Relaxed structures: Pb3Ti2SnO9

In Pb3Ti2SnO9, every Pb atom was replaced by Ca, Sr or Ba. Each began in the structure of Pb3Ti2SnO9, and the atoms and the lattice relaxed within its symmetry.

Sr3Ti2SnO9 (P4/mmm), unstable to distortion according to a learned potential, relaxed in PBEsol (Quantum ESPRESSO):
{"group": "P4/mmm", "cell": {"a": 3.956, "c": 11.826}, "sites": [["O", "1d", 0.5, 0.5, 0.5], ["O", "2f", 0, 0.5, 0], ["O", "2h", 0.5, 0.5, 0.1746], ["O", "4i", 0, 0.5, 0.3374], ["Sn", "1c", 0.5, 0.5, 0], ["Sr", "1b", 0, 0, 0.5], ["Sr", "2g", 0, 0, 0.1758], ["Ti", "2h", 0.5, 0.5, 0.3368]]}

Ca3Ti2SnO9 (P4/mmm), held on the lattice of Pb3Ti2SnO9, relaxed in PBEsol (Quantum ESPRESSO):
{"group": "P4/mmm", "cell": {"a": 3.981, "c": 11.876}, "sites": [["Ca", "1b", 0, 0, 0.5], ["Ca", "2g", 0, 0, 0.1807], ["O", "1d", 0.5, 0.5, 0.5], ["O", "2f", 0, 0.5, 0], ["O", "2h", 0.5, 0.5, 0.1756], ["O", "4i", 0, 0.5, 0.3379], ["Sn", "1c", 0.5, 0.5, 0], ["Ti", "2h", 0.5, 0.5, 0.3369]]}
